Ta2HfW5 (P-4m2)

Ta2HfW5 was built from Ta2NbW5 (P-4m2; itself made from TaW3 by substitution) by replacing Nb by Hf.

The geometry is from r2SCAN (our DFT code, 500 eV cutoff) under symmetry constraints. Values from the hybrid HSE06 (our DFT code) follow a separate relaxation.

Computing times, on virtual CPUs of a shared AMD EPYC server
Method | k-points | One run
r2SCAN (our DFT code) | 8×8×6 | 74 s on 1 CPU
revTPSS (VASP) | 8×8×6 | not given
HSE06 (our DFT code) | 7×7×5 | 63 s on 6 CPUs
One run is the wall time to compute the 8-atom cell from scratch, at fixed geometry with those k-points, plus any analysis of its bands, orbitals and charges, which differs between methods.

The resistivity is only the part that phonons cause in a perfect, ordered crystal, by the Boltzmann equation with harmonic phonons and no thermal expansion. In tests, half of 74 compounds measured 1.1 to 2 times r2SCAN's value, or 1.2 to 2.1 times PBEsol's, in part from their defects. A quarter measured more, carbides often several times as much, and a few about a third less than was computed. Spin-orbit coupling is left out, and can matter with Hf or Ta or W: in tests with Ta, W, Re, Ir and Pt, leaving it out put the resistivity 4 to 36% low. The mean over directions is the inverse of the mean conductivity, and is near a polycrystal's value. HSE06 tends to make a metal's bands too wide and its moments too large, so a GGA is often nearer to measurement.

data_Ta2HfW5
_symmetry_space_group_name_H-M 'P-4m2'
_symmetry_Int_Tables_number 115
_cell_length_a 4.548
_cell_length_b 4.548
_cell_length_c 6.509
_cell_angle_alpha 90
_cell_angle_beta 90
_cell_angle_gamma 90
loop_
_atom_site_label
_atom_site_fract_x
_atom_site_fract_y
_atom_site_fract_z
Hf1 0.5 0.5 0.5
Ta1 0 0.5 0.2431
W1 0.5 0.5 0
W2 0.5 0 0.2413
W3 0 0 0.5
W4 0 0 0

Formation energy (eV/atom): r2SCAN gives 0.002, HSE06 gives 0.032
Volume per atom (Å³): r2SCAN gives 16.83, HSE06 gives 16.82
Resistivity from phonons at 300 K (mean over directions), in μΩ cm: r2SCAN gives 10.73

It has no band gap in r2SCAN, and the states at the Fermi level are mainly W d and Ta d. It has none in HSE06 either. PBEsol in our DFT code disagrees on the resistivity from phonons at 300 K (mean over directions), giving 7.90 μΩ cm.

At 0 K, r2SCAN finds no imaginary vibration in a supercell of 144 atoms.